Hexagonal ScZr4AlN2 from first principles

This crystal was built from ScTi4AlN2 (P-6m2; itself made from Ti2AlN by substitution) by replacing Ti by Hf, then replacing Hf by Zr.

Structure relaxed by PBEsol in the program GPAW. Relaxed separately: the machine-learned potential SevenNet-l3i5.

Computing times, on virtual CPUs of a shared server
Method | k-points | One run
PBEsol (GPAW) | 13×13×3 | 2.9 min on 8 CPUs
SevenNet-l3i5 | n/a | under 1 s on 1 CPU
One run is the wall time to compute the 8-atom cell from scratch, at fixed geometry with those k-points, plus any analysis of its bands, orbitals and charges, which differs between methods.

The density of states is a broadened average over interpolated bands, and can be 20% or more from the value at the Fermi level itself.

The crystal is hexagonal, P-6m2 (No. 187), with a = 3.236 Å, c = 14.939 Å. Its sites are N 2h (1/3, 2/3, 0.2621); Al 1f (2/3, 1/3, 1/2); Sc 1a (0, 0, 0); Zr 2i (2/3, 1/3, 0.1772), 2g (0, 0, 0.3451).

Method | Formation energy (eV/atom) | Volume per atom (Å³) | Bulk modulus (GPa) | Density of states within 0.4 eV of E_F (states/eV per atom)
PBEsol | −1.099 | 16.93 | n/a | 0.69
SevenNet-l3i5 | −1.028 | 17.16 | 139 | n/a

It has no band gap in PBEsol, and the states at the Fermi level are mainly Zr d and Sc d.

At 0 K, SevenNet-l3i5 finds no imaginary vibration in a supercell of 32 atoms.